Relaxed structures: Sn9Si7

In Sn9Si7, every Sn atom was replaced by Ge or Pb. Each began in the structure of Sn9Si7, and the atoms and the lattice relaxed within its symmetry.

Sn9Si7 (Cm), relaxed in AM05 (SIESTA):
{"group": "Cm", "cell": {"a": 8.623, "b": 8.603, "c": 12.18, "beta": 90.19}, "sites": [["Si", "2a", 0.2474, 0, 0.8718], ["Si", "2a", 0.2644, 0, 0.384], ["Si", "2a", 0.4879, 0, 0.5059], ["Si", "4b", 0.0023, 0.248, 0.128], ["Si", "4b", 0.4979, 0.2357, 0.6162], ["Sn", "2a", 0.0096, 0, 0.5037], ["Sn", "2a", 0.0109, 0, 0.0051], ["Sn", "2a", 0.234, 0.5, 0.3842], ["Sn", "2a", 0.252, 0.5, 0.8726], ["Sn", "2a", 0.4905, 0, 0.0047], ["Sn", "4b", 0.2485, 0.2406, 0.7391], ["Sn", "4b", 0.2531, 0.2404, 0.2507]]}

Ge9Si7 (Cm), relaxed in r2SCAN (VASP):
{"group": "Cm", "cell": {"a": 7.864, "b": 7.863, "c": 11.121, "beta": 90.01}, "sites": [["Ge", "2a", 0.0029, 0, 0.5014], ["Ge", "2a", 0.003, 0, 0.0015], ["Ge", "2a", 0.2468, 0.5, 0.3769], ["Ge", "2a", 0.2505, 0.5, 0.8745], ["Ge", "2a", 0.4971, 0, 0.0015], ["Ge", "4b", 0.2499, 0.2471, 0.7475], ["Ge", "4b", 0.2502, 0.2471, 0.2496], ["Si", "2a", 0.2494, 0, 0.8745], ["Si", "2a", 0.2531, 0, 0.3769], ["Si", "2a", 0.4974, 0, 0.5013], ["Si", "4b", 0.0001, 0.2495, 0.1256], ["Si", "4b", 0.4999, 0.2469, 0.6232]]}

Ge9Si7 (Cm), relaxed in PBEsol (VASP):
{"group": "Cm", "cell": {"a": 7.858, "b": 7.857, "c": 11.112, "beta": 90.02}, "sites": [["Ge", "2a", 0.0028, 0, 0.5014], ["Ge", "2a", 0.0031, 0, 0.0015], ["Ge", "2a", 0.2466, 0.5, 0.3769], ["Ge", "2a", 0.2505, 0.5, 0.8745], ["Ge", "2a", 0.497, 0, 0.0015], ["Ge", "4b", 0.2499, 0.247, 0.7475], ["Ge", "4b", 0.2502, 0.247, 0.2496], ["Si", "2a", 0.2495, 0, 0.8744], ["Si", "2a", 0.2531, 0, 0.3769], ["Si", "2a", 0.4973, 0, 0.5014], ["Si", "4b", 0.0001, 0.2495, 0.1256], ["Si", "4b", 0.4999, 0.247, 0.6232]]}

Ge9Si7 (Cm), relaxed in AM05 (SIESTA):
{"group": "Cm", "cell": {"a": 7.917, "b": 7.916, "c": 11.197, "beta": 90.01}, "sites": [["Ge", "2a", 0.0032, 0, 0.5016], ["Ge", "2a", 0.0033, 0, 0.0016], ["Ge", "2a", 0.2463, 0.5, 0.3773], ["Ge", "2a", 0.2506, 0.5, 0.8743], ["Ge", "2a", 0.4969, 0, 0.0015], ["Ge", "4b", 0.2499, 0.2467, 0.7471], ["Ge", "4b", 0.2501, 0.2468, 0.2497], ["Si", "2a", 0.2494, 0, 0.8744], ["Si", "2a", 0.2534, 0, 0.3771], ["Si", "2a", 0.497, 0, 0.5015], ["Si", "4b", 0.0001, 0.2495, 0.1257], ["Si", "4b", 0.4999, 0.2465, 0.6229]]}

Pb9Si7 (Cm), relaxed in PBEsol (VASP):
{"group": "Cm", "cell": {"a": 8.885, "b": 8.835, "c": 12.53, "beta": 90.59}, "sites": [["Pb", "2a", 0.0095, 0, 0.5013], ["Pb", "2a", 0.0135, 0, 0.0056], ["Pb", "2a", 0.2222, 0.5, 0.3869], ["Pb", "2a", 0.2487, 0.5, 0.8725], ["Pb", "2a", 0.4854, 0, 0.0074], ["Pb", "4b", 0.2481, 0.2386, 0.7348], ["Pb", "4b", 0.2602, 0.2375, 0.2518], ["Si", "2a", 0.2449, 0, 0.8698], ["Si", "2a", 0.2696, 0, 0.3884], ["Si", "2a", 0.4815, 0, 0.51], ["Si", "4b", 0.0078, 0.2464, 0.1297], ["Si", "4b", 0.4962, 0.2317, 0.6126]]}

Pb9Si7 (Cm), relaxed in AM05 (SIESTA):
{"group": "Cm", "cell": {"a": 8.962, "b": 8.911, "c": 12.64, "beta": 90.52}, "sites": [["Pb", "2a", 0.011, 0, 0.5022], ["Pb", "2a", 0.0146, 0, 0.0067], ["Pb", "2a", 0.2245, 0.5, 0.3876], ["Pb", "2a", 0.2513, 0.5, 0.8725], ["Pb", "2a", 0.4869, 0, 0.0063], ["Pb", "4b", 0.2476, 0.2387, 0.7348], ["Pb", "4b", 0.258, 0.2379, 0.2518], ["Si", "2a", 0.2451, 0, 0.8699], ["Si", "2a", 0.27, 0, 0.388], ["Si", "2a", 0.482, 0, 0.5092], ["Si", "4b", 0.0059, 0.2473, 0.1297], ["Si", "4b", 0.4958, 0.2308, 0.6125]]}

Pb9Si7 (Cm), held on the lattice of Sn9Si7, relaxed in r2SCAN (VASP):
{"group": "Cm", "cell": {"a": 8.602, "b": 8.582, "c": 12.145, "beta": 90.19}, "sites": [["Pb", "2a", 0.0521, 0, 0.4621], ["Pb", "2a", 0.0997, 0.5, 0.9391], ["Pb", "2a", 0.1552, 0.5, 0.4414], ["Pb", "2a", 0.2982, 0, 0.0865], ["Pb", "2a", 0.4879, 0.5, 0.9455], ["Pb", "4b", 0.281, 0.2918, 0.7403], ["Pb", "4b", 0.3278, 0.295, 0.2476], ["Si", "2a", 0.2835, 0, 0.8437], ["Si", "2a", 0.3473, 0, 0.3576], ["Si", "2a", 0.3682, 0, 0.5629], ["Si", "4b", 0.0259, 0.272, 0.5966], ["Si", "4b", 0.0693, 0.2508, 0.0962]]}

Pb9Si7 (Cm), held on the lattice of Sn9Si7, relaxed in PBEsol (VASP):
{"group": "Cm", "cell": {"a": 8.575, "b": 8.553, "c": 12.101, "beta": 90.21}, "sites": [["Pb", "2a", 0.0431, 0, 0.4596], ["Pb", "2a", 0.1036, 0.5, 0.9373], ["Pb", "2a", 0.1492, 0.5, 0.4413], ["Pb", "2a", 0.3031, 0, 0.0879], ["Pb", "2a", 0.4918, 0.5, 0.9428], ["Pb", "4b", 0.2841, 0.2941, 0.7396], ["Pb", "4b", 0.3274, 0.2967, 0.2486], ["Si", "2a", 0.2895, 0, 0.8401], ["Si", "2a", 0.3403, 0, 0.3617], ["Si", "2a", 0.3592, 0, 0.5728], ["Si", "4b", 0.029, 0.2721, 0.5947], ["Si", "4b", 0.0696, 0.2513, 0.0952]]}

Pb9Si7 (Cm), held on the lattice of Sn9Si7, relaxed in AM05 (SIESTA):
{"group": "Cm", "cell": {"a": 8.625, "b": 8.605, "c": 12.176, "beta": 90.19}, "sites": [["Pb", "2a", 0.0424, 0, 0.4607], ["Pb", "2a", 0.1049, 0.5, 0.9381], ["Pb", "2a", 0.1478, 0.5, 0.4403], ["Pb", "2a", 0.3038, 0, 0.0881], ["Pb", "2a", 0.4933, 0.5, 0.9427], ["Pb", "4b", 0.2843, 0.2935, 0.7395], ["Pb", "4b", 0.3267, 0.2964, 0.2485], ["Si", "2a", 0.2914, 0, 0.8406], ["Si", "2a", 0.3386, 0, 0.3616], ["Si", "2a", 0.3594, 0, 0.572], ["Si", "4b", 0.0289, 0.2727, 0.5947], ["Si", "4b", 0.0693, 0.251, 0.0953]]}
